Relaxed structures: Au2Cu3In

In Au2Cu3In, every Au atom was replaced by Pd or Ag. Each began in the structure of Au2Cu3In, and the atoms and the lattice relaxed within its symmetry.

Au2Cu3In (P-62m), relaxed in LDA (Quantum ESPRESSO):
{"group": "P-62m", "cell": {"a": 4.847, "c": 4.271}, "sites": [["Au", "2d", "1/3", "2/3", 0.5], ["Cu", "3f", 0, 0.3406, 0], ["In", "1b", 0, 0, 0.5]]}

Au2Cu3In (P-62m), relaxed in AM05 (SIESTA):
{"group": "P-62m", "cell": {"a": 4.914, "c": 4.366}, "sites": [["Au", "2d", "1/3", "2/3", 0.5], ["Cu", "3f", 0, 0.3524, 0], ["In", "1b", 0, 0, 0.5]]}

Pd2Cu3In (P-62m), relaxed in PBEsol (our DFT code):
{"group": "P-62m", "cell": {"a": 4.748, "c": 4.327}, "sites": [["Cu", "3f", 0, 0.3689, 0], ["In", "1b", 0, 0, 0.5], ["Pd", "2d", "1/3", "2/3", 0.5]]}

Pd2Cu3In (P-62m), relaxed in LDA (Quantum ESPRESSO):
{"group": "P-62m", "cell": {"a": 4.691, "c": 4.274}, "sites": [["Cu", "3f", 0, 0.3655, 0], ["In", "1b", 0, 0, 0.5], ["Pd", "2d", "1/3", "2/3", 0.5]]}

Pd2Cu3In (P-62m), relaxed in AM05 (SIESTA):
{"group": "P-62m", "cell": {"a": 4.741, "c": 4.337}, "sites": [["Cu", "3f", 0, 0.3672, 0], ["In", "1b", 0, 0, 0.5], ["Pd", "2d", "1/3", "2/3", 0.5]]}

Ag2Cu3In (P-62m), relaxed in PBEsol (our DFT code):
{"group": "P-62m", "cell": {"a": 4.829, "c": 4.4}, "sites": [["Ag", "2d", "1/3", "2/3", 0.5], ["Cu", "3f", 0, 0.3386, 0], ["In", "1b", 0, 0, 0.5]]}

Ag2Cu3In (P-62m), relaxed in LDA (Quantum ESPRESSO):
{"group": "P-62m", "cell": {"a": 4.766, "c": 4.337}, "sites": [["Ag", "2d", "1/3", "2/3", 0.5], ["Cu", "3f", 0, 0.338, 0], ["In", "1b", 0, 0, 0.5]]}

Ag2Cu3In (P-62m), relaxed in AM05 (SIESTA):
{"group": "P-62m", "cell": {"a": 4.838, "c": 4.421}, "sites": [["Ag", "2d", "1/3", "2/3", 0.5], ["Cu", "3f", 0, 0.3442, 0], ["In", "1b", 0, 0, 0.5]]}

Pd2Cu3In (P-62m), held on the lattice of Au2Cu3In, relaxed in r2SCAN (our DFT code):
{"group": "P-62m", "cell": {"a": 4.939, "c": 4.354}, "sites": [["Cu", "3f", 0, 0.4586, 0], ["In", "1b", 0, 0, 0.5], ["Pd", "2d", "1/3", "2/3", 0.5]]}

Pd2Cu3In (P-62m), held on the lattice of Au2Cu3In, relaxed in PBEsol (our DFT code):
{"group": "P-62m", "cell": {"a": 4.901, "c": 4.335}, "sites": [["Cu", "3f", 0, 0.4289, 0], ["In", "1b", 0, 0, 0.5], ["Pd", "2d", "1/3", "2/3", 0.5]]}

Pd2Cu3In (P-62m), held on the lattice of Au2Cu3In, relaxed in LDA (Quantum ESPRESSO):
{"group": "P-62m", "cell": {"a": 4.847, "c": 4.271}, "sites": [["Cu", "3f", 0, 0.4228, 0], ["In", "1b", 0, 0, 0.5], ["Pd", "2d", "1/3", "2/3", 0.5]]}

Pd2Cu3In (P-62m), held on the lattice of Au2Cu3In, relaxed in AM05 (SIESTA):
{"group": "P-62m", "cell": {"a": 4.912, "c": 4.367}, "sites": [["Cu", "3f", 0, 0.432, 0], ["In", "1b", 0, 0, 0.5], ["Pd", "2d", "1/3", "2/3", 0.5]]}
